Relaxed structures: MgTe

The amount of Sb in MgTe was varied, by putting it in place of one Mg atom in cells of 54, 32 and 16 atoms. In each cell the atoms and the lattice relaxed.

Sb substituting for Mg in MgTe (F-43m), 3.7% Sb, spin-polarized, relaxed in PBE (VASP):
{"group": "F-43m", "cell": {"a": 19.593}, "sites": [["Mg", "16e", 0.1665, 0.1665, 0.6665], ["Mg", "16e", 0.1667, 0.1667, 0.3333], ["Mg", "24f", 0, 0, 0.3334], ["Mg", "48h", 0.0009, 0.1684, 0.1684], ["Sb", "4a", 0, 0, 0], ["Te", "4c", 0.25, 0.25, 0.25], ["Te", "16e", 0.0833, 0.0833, 0.5833], ["Te", "16e", 0.0902, 0.0902, 0.9098], ["Te", "24g", 0.0839, 0.25, 0.75], ["Te", "48h", 0.0834, 0.0834, 0.2502]]}

Sb substituting for Mg in MgTe (F-43m), 6.25% Sb, spin-polarized, relaxed in PBE (VASP):
{"group": "I-43m", "cell": {"a": 13.098}, "sites": [["Mg", "6b", 0, 0, 0.5], ["Mg", "24g", 0.0009, 0.2533, 0.7467], ["Sb", "2a", 0, 0, 0], ["Te", "8c", 0.136, 0.136, 0.136], ["Te", "24g", 0.1236, 0.1236, 0.6256]]}

Sb substituting for Mg in MgTe (F-43m), 12.5% Sb, spin-polarized, relaxed in PBE (VASP):
{"group": "F-43m", "cell": {"a": 13.182}, "sites": [["Mg", "4b", 0, 0, 0.5], ["Mg", "24g", 0.0024, 0.25, 0.25], ["Sb", "4a", 0, 0, 0], ["Te", "16e", 0.1249, 0.1249, 0.3751], ["Te", "16e", 0.1342, 0.1342, 0.8658]]}
